Relaxed structures: HfWO5

In HfWO5, every Hf atom was replaced by Si, Ti or Ge. Each began in the structure of HfWO5, and the atoms and the lattice relaxed within its symmetry.

SiWO5 (Pm), relaxed in PBE (VASP):
{"group": "Pm", "cell": {"a": 5.107, "b": 3.29, "c": 6.33, "beta": 112.55}, "sites": [["O", "1a", 0.2137, 0, 0.5653], ["O", "1a", 0.2269, 0, 0.9979], ["O", "1a", 0.6406, 0, 0.417], ["O", "1b", 0.1911, 0.5, 0.2743], ["O", "1b", 0.8253, 0.5, 0.7596], ["Si", "1a", 0.2886, 0, 0.2879], ["W", "1a", 0.9639, 0, 0.698]]}

TiWO5 (Pc), held on the lattice of HfWO5, relaxed in PBE (VASP):
{"group": "Pc", "cell": {"a": 3.891, "b": 3.892, "c": 13.338, "beta": 100.15}, "sites": [["O", "2a", 0.1029, 0.0077, 0.009], ["O", "2a", 0.2248, 0.4873, 0.651], ["O", "2a", 0.3084, 0.001, 0.3016], ["O", "2a", 0.728, 0.0111, 0.1652], ["O", "2a", 0.8422, 0.4826, 0.8616], ["Ti", "2a", 0.8964, 0.0444, 0.863], ["W", "2a", 0.2473, 0.052, 0.1485]]}
